Tetragonal LaHfIr2 from first principles

LaHfIr2 was built from LaHfRh2 (P4/mmm) by replacing Rh by Ir.

Method
Structure relaxed by r2SCAN in our DFT code. Relaxed separately: the hybrid HSE06 (our DFT code).

Computing times, on virtual CPUs of a shared AMD EPYC server
Method | k-points | One run
r2SCAN (our DFT code) | 11×11×5 | 32 s on 1 CPU
r2SCAN+SOC (VASP) | 11×11×5 | not given
HSE06 (our DFT code) | 9×9×4 | 68 s on 2 CPUs
HISS (our DFT code) | 9×9×4 | 72 s on 2 CPUs
RPA@r2SCAN (VASP) | n/a | not given
One run is the wall time to compute the 4-atom cell from scratch, at fixed geometry with those k-points, plus any analysis of its bands, orbitals and charges, which differs between methods. The RPA's time for a cell covers about twenty starts of its program, on the primitive cell and several k-meshes, which count as one run.

The plasma energy is the unscreened one, from the bands' slopes on the Fermi surface, which was sampled on a fine grid of its own, and not on the k-mesh. It is not the plasmon's energy, which is shifted by transitions between bands. Among metals that have been measured, Drude fits to optical data mostly come within 10% of such values for simple and noble metals. They are up to about 40% lower for transition metals and their compounds, and lower still for strongly correlated ones. The mean over directions is a root mean square. Spin-orbit coupling can matter with Hf and Ir: in tests on metals with 5d elements, it lowered the plasma energy by 5% typically and 17% at most. The resistivity is only the part that phonons cause in a perfect, ordered crystal, by the Boltzmann equation with harmonic phonons and no thermal expansion. In tests, half of 74 compounds measured 1.1 to 2 times r2SCAN's value, or 1.2 to 2.1 times PBEsol's, in part from their defects. A quarter measured more, carbides often several times as much, and a few about a third less than was computed. Spin-orbit coupling is left out, and can matter with Hf or Ir: in tests with Ta, W, Re, Ir and Pt, leaving it out put the resistivity 4 to 36% low. The mean over directions is the inverse of the mean conductivity, and is near a polycrystal's value. HSE06 tends to make a metal's bands too wide and its moments too large, so a GGA is often nearer to measurement.

Properties
Method | Formation energy (eV/atom) | Volume per atom (Å³) | Resistivity from phonons at 300 K (mean over directions), in μΩ cm | Drude plasma energy (mean over directions), in eV
r2SCAN | −0.824 | 19.87 | 39.7 | 4.99
HSE06 | −0.858 | 19.77 | n/a | n/a

It has no band gap in r2SCAN. It has none in HSE06 or HISS either.

Stability
At 0 K, r2SCAN finds no imaginary vibration in a supercell of 128 atoms. The RPA's numerical error is about 5 meV per atom in a crystal with a clear gap and 15 in one without, or at times three times that, so it doesn't resolve smaller differences. In RPA@r2SCAN (VASP), at the r2SCAN geometry, this crystal's formation energy from the elements is −0.720 eV/atom.

Structure
The crystal is tetragonal (P4/mmm). Its primitive cell in extended XYZ format, in Å:
4
Lattice="3.25 0 0 0 3.25 0 0 0 7.5238" pbc="T T T"
Ir 1.625 1.625 2.213
Ir 1.625 1.625 5.31
La 0 0 0
Hf 0 0 3.762